Relaxed structures: MgCdSn2P4

In MgCdSn2P4, every P atom was replaced by As or Sb. Each began in the structure of MgCdSn2P4, and the atoms and the lattice relaxed within its symmetry.

MgCdSn2Sb4 (I-4), relaxed in PBEsol (VASP):
{"group": "I-4", "cell": {"a": 6.532, "c": 12.882}, "sites": [["Cd", "2c", 0, 0.5, 0.25], ["Mg", "2b", 0, 0, 0.5], ["Sb", "8g", 0.2474, 0.7496, 0.3749], ["Sn", "2a", 0, 0, 0], ["Sn", "2d", 0, 0.5, 0.75]]}

MgCdSn2As4 (I-4), held on the lattice of MgCdSn2P4, relaxed in PBEsol (VASP):
{"group": "I-4", "cell": {"a": 5.89, "c": 11.501}, "sites": [["As", "8g", 0.2465, 0.2472, 0.6233], ["Cd", "2c", 0, 0.5, 0.25], ["Mg", "2b", 0, 0, 0.5], ["Sn", "2a", 0, 0, 0], ["Sn", "2d", 0, 0.5, 0.75]]}
